Relaxed structures: Ga2NP

In Ga2NP, every Ga atom was replaced by B, Al or In. Each began in the structure of Ga2NP, and the atoms and the lattice relaxed within its symmetry.

Ga2NP (Pmn21), relaxed in r2SCAN+D4:
{"group": "Pmn2_1", "cell": {"a": 3.478, "b": 6.138, "c": 5.697}, "sites": [["Ga", "2a", 0, 0.0555, 0.971], ["Ga", "2a", 0, 0.3751, 0.5309], ["N", "2a", 0, 0.0666, 0.6166], ["P", "2a", 0, 0.4052, 0.1315]]}

B2NP (Pmn21), relaxed in r2SCAN+D4:
{"group": "Pmn2_1", "cell": {"a": 2.872, "b": 5.054, "c": 4.731}, "sites": [["B", "2a", 0, 0.0653, 0.9752], ["B", "2a", 0, 0.3632, 0.5246], ["N", "2a", 0, 0.0638, 0.6186], ["P", "2a", 0, 0.4237, 0.1317]]}

Al2NP (Pmn21), relaxed in r2SCAN+D4:
{"group": "Pmn2_1", "cell": {"a": 3.416, "b": 6.165, "c": 5.514}, "sites": [["Al", "2a", 0, 0.0452, 0.9671], ["Al", "2a", 0, 0.3716, 0.5434], ["N", "2a", 0, 0.0686, 0.6132], ["P", "2a", 0, 0.3957, 0.1263]]}

In2NP (Pmn21), relaxed in r2SCAN:
{"group": "Pmn2_1", "cell": {"a": 3.811, "b": 6.773, "c": 6.218}, "sites": [["In", "2a", 0, 0.0485, 0.9705], ["In", "2a", 0, 0.3844, 0.5342], ["N", "2a", 0, 0.0721, 0.6147], ["P", "2a", 0, 0.3951, 0.1307]]}

In2NP (Pmn21), relaxed in r2SCAN+D4:
{"group": "Pmn2_1", "cell": {"a": 3.797, "b": 6.755, "c": 6.197}, "sites": [["In", "2a", 0, 0.0479, 0.9702], ["In", "2a", 0, 0.3847, 0.5347], ["N", "2a", 0, 0.0721, 0.6145], ["P", "2a", 0, 0.3944, 0.1306]]}

Al2NP (Pmn21), held on the lattice of Ga2NP, relaxed in r2SCAN:
{"group": "Pmn2_1", "cell": {"a": 3.493, "b": 6.158, "c": 5.72}, "sites": [["Al", "2a", 0, 0.0478, 0.9669], ["Al", "2a", 0, 0.3727, 0.5374], ["N", "2a", 0, 0.0695, 0.6149], ["P", "2a", 0, 0.3994, 0.1307]]}

Al2NP (Pmn21), held on the lattice of Ga2NP, relaxed in PBEsol:
{"group": "Pmn2_1", "cell": {"a": 3.483, "b": 6.158, "c": 5.699}, "sites": [["Al", "2a", 0, 0.045, 0.9652], ["Al", "2a", 0, 0.3727, 0.5403], ["N", "2a", 0, 0.0682, 0.6141], ["P", "2a", 0, 0.397, 0.1304]]}

Al2NP (Pmn21), held on the lattice of Ga2NP, relaxed in r2SCAN+D4:
{"group": "Pmn2_1", "cell": {"a": 3.478, "b": 6.138, "c": 5.697}, "sites": [["Al", "2a", 0, 0.0472, 0.9667], ["Al", "2a", 0, 0.3726, 0.5379], ["N", "2a", 0, 0.0692, 0.6148], ["P", "2a", 0, 0.3988, 0.1306]]}
